Relaxed structures: TlTaF6

In TlTaF6, every Tl atom was replaced by K, Ag or In. Each began in the structure of TlTaF6, and the atoms and the lattice relaxed within its symmetry.

TlTaF6 (R-3m), relaxed in LDA (GPAW):
{"group": "R-3m", "cell": {"a": 7.465, "c": 7.398}, "sites": [["F", "18h", 0.0972, 0.5486, 0.3178], ["Ta", "3b", 0, 0, 0.5], ["Tl", "3a", 0, 0, 0]]}

KTaF6 (R-3m), relaxed in PBEsol (our DFT code):
{"group": "R-3m", "cell": {"a": 7.61, "c": 7.72}, "sites": [["F", "18h", 0.0995, 0.5498, 0.3124], ["K", "3a", 0, 0, 0], ["Ta", "3b", 0, 0, 0.5]]}

KTaF6 (R-3m), relaxed in LDA (GPAW):
{"group": "R-3m", "cell": {"a": 7.268, "c": 7.171}, "sites": [["F", "18h", 0.0918, 0.5459, 0.3232], ["K", "3a", 0, 0, 0], ["Ta", "3b", 0, 0, 0.5]]}

AgTaF6 (R-3m), unstable to distortion according to a learned potential, relaxed in PBEsol (our DFT code):
{"group": "R-3m", "cell": {"a": 7.26, "c": 7.436}, "sites": [["Ag", "3a", 0, 0, 0], ["F", "18h", 0.0877, 0.5438, 0.3173], ["Ta", "3b", 0, 0, 0.5]]}

AgTaF6 (R-3m), unstable to distortion according to a learned potential, relaxed in LDA (GPAW):
{"group": "R-3m", "cell": {"a": 7.033, "c": 7.016}, "sites": [["Ag", "3a", 0, 0, 0], ["F", "18h", 0.0822, 0.5411, 0.3249], ["Ta", "3b", 0, 0, 0.5]]}

InTaF6 (R-3m), unstable to distortion according to a learned potential, relaxed in PBEsol (our DFT code) (doubtful: two programs disagree under PBEsol):
{"group": "R-3m", "cell": {"a": 7.729, "c": 7.912}, "sites": [["F", "18h", 0.1024, 0.5512, 0.3084], ["In", "3a", 0, 0, 0], ["Ta", "3b", 0, 0, 0.5]]}

InTaF6 (R-3m), unstable to distortion according to a learned potential, relaxed in LDA (GPAW):
{"group": "R-3m", "cell": {"a": 7.419, "c": 7.444}, "sites": [["F", "18h", 0.0955, 0.5478, 0.3168], ["In", "3a", 0, 0, 0], ["Ta", "3b", 0, 0, 0.5]]}

KTaF6 (R-3m), held on the lattice of TlTaF6, relaxed in r2SCAN (our DFT code):
{"group": "R-3m", "cell": {"a": 7.754, "c": 7.803}, "sites": [["F", "18h", 0.1036, 0.5518, 0.3108], ["K", "3a", 0, 0, 0], ["Ta", "3b", 0, 0, 0.5]]}

KTaF6 (R-3m), held on the lattice of TlTaF6, relaxed in PBEsol (our DFT code):
{"group": "R-3m", "cell": {"a": 7.789, "c": 7.859}, "sites": [["F", "18h", 0.1043, 0.5522, 0.3096], ["K", "3a", 0, 0, 0], ["Ta", "3b", 0, 0, 0.5]]}

KTaF6 (R-3m), held on the lattice of TlTaF6, relaxed in LDA (GPAW):
{"group": "R-3m", "cell": {"a": 7.465, "c": 7.399}, "sites": [["F", "18h", 0.097, 0.5485, 0.318], ["K", "3a", 0, 0, 0], ["Ta", "3b", 0, 0, 0.5]]}
